Relaxed structures: AuAg

The crystal structure of AuAg was changed from CuPt type to P-6m2 or CsCl type. The composition was held, and the atoms and the lattice relaxed within each structure's symmetry.

AuAg (R-3m), relaxed in PBE (GPAW):
{"group": "R-3m", "cell": {"a": 2.953, "c": 14.284}, "sites": [["Ag", "3b", 0, 0, 0.5], ["Au", "3a", 0, 0, 0]]}
